Orthorhombic AuAg2Pb2 from first principles

This crystal was derived from AuAg2Sn2 (Aea2; itself made from AuSn4 by substitution) by replacing Sn by In, then replacing In by Pb.

Structure relaxed by PBEsol in the program VASP.

Computing times, on virtual CPUs of a shared server
Method | k-points | One run
PBEsol (VASP) | 5×7×7 | 2.8 min on 2 CPUs
One run is the wall time to compute the 10-atom cell from scratch, at fixed geometry with those k-points, plus any analysis of its bands, orbitals and charges, which differs between methods.

An atom moved by 0.9 Å as the cell relaxed, so its bonds may not be those that it was built with. The cell's proportions changed by 107% as it relaxed. The density of states is a broadened average over interpolated bands, and can be 20% or more from the value at the Fermi level itself. In a related crystal, the density of states at E_F still moved on a denser k-mesh.

The crystal is orthorhombic (Cmce). Its primitive cell in JSON:
{"lattice_angstrom": [[5.1542, 0.0, 0.0], [0.0, 4.1366, 5.2083], [0.0, -4.1366, 5.2083]], "species": ["Ag", "Ag", "Ag", "Ag", "Pb", "Pb", "Pb", "Pb", "Au", "Au"], "fractional": [[0.469, 0.0588, 0.7251], [0.531, 0.7251, 0.0588], [0.031, 0.5588, 0.2251], [0.969, 0.2251, 0.5588], [0.25, 0.5179, 0.7661], [0.75, 0.7661, 0.5179], [0.25, 0.0179, 0.2661], [0.75, 0.2661, 0.0179], [0.0, 0.892, 0.892], [0.5, 0.392, 0.392]]}

Formation energy (eV/atom): PBEsol gives 0.061
Volume per atom (Å³): PBEsol gives 22.21
Density of states at E_F (states/eV per atom): PBEsol gives 0.35

It has no band gap in PBEsol. The machine-learned potential SevenNet-l3i5 has no result, as its cell changes shape by over a third as it relaxes.

In PBEsol it is unstable against its elements.